HgZn3Se3Te (Imm2)

HgZn3Se3Te was built from CdZn3Se3Te (R3m; itself made from CdZn3Se4 by substitution) by rearranging the Se and Te atoms into a pattern of space group Imm2, then replacing Cd by Hg.

We optimised the atoms and lattice with plane-wave HSE06 in VASP, keeping the symmetry. For comparison we relaxed it with r2SCAN (VASP) and the machine-learned potential PET-OMAD-S.

Computing times, on virtual CPUs of a shared Intel Xeon server
Method | k-points | One run
HSE06 (VASP) | 2×2×2 | 5.3 min on 16 CPUs
r2SCAN (VASP) | 4×4×4 | 3.6 min on 16 CPUs
G0W0@r2SCAN (VASP) | 2×2×2 | 34 min on 16 CPUs
PET-OMAD-S | n/a | under 1 s on 1 CPU
One run is the wall time to compute the 16-atom cell from scratch, at fixed geometry with those k-points, plus any analysis of its bands, orbitals and charges, which differs between methods. Semilocal runs correct the energies, forces and stresses of HSE06 (VASP) for a coarse k-mesh, and a single run's time leaves them out.

Spin-orbit coupling is left out of the properties listed below, though the crystal holds Hg and Te. The HSE06 k-mesh is coarse, which can put its gap about 0.05 eV off.

Property | Method and value
Band gap (eV) | HSE06 gives 0.99, r2SCAN gives 0.50
Formation energy (eV/atom) | HSE06 gives −0.651, r2SCAN gives −0.606, PET-OMAD-S gives −0.472
Volume per atom (Å³) | HSE06 gives 26.04, r2SCAN gives 25.76, PET-OMAD-S gives 25.24
Bulk modulus (GPa) | PET-OMAD-S gives 55

In HSE06 the gap is direct; the conduction edge is mainly Se s, Zn s and Hg s. PBEsol in the program VASP disagrees on the band gap, giving 0.07 eV.

At 0 K, PET-OMAD-S finds no imaginary vibration at the zone centre.

data_HgZn3Se3Te
_symmetry_space_group_name_H-M 'Imm2'
_symmetry_Int_Tables_number 44
_cell_length_a 8.383
_cell_length_b 8.393
_cell_length_c 11.843
_cell_angle_alpha 90
_cell_angle_beta 90
_cell_angle_gamma 90
loop_
_atom_site_label
_atom_site_fract_x
_atom_site_fract_y
_atom_site_fract_z
Zn1 0.5 0 0.0242
Zn2 0 0.5 0.0127
Zn3 0.2501 0.2399 0.2582
Se1 0 0.2598 0.6434
Se2 0 0.2624 0.1433
Se3 0.2621 0 0.3818
Te1 0.2617 0 0.8816
Hg1 0 0 0.0196
Hg2 0 0 0.5106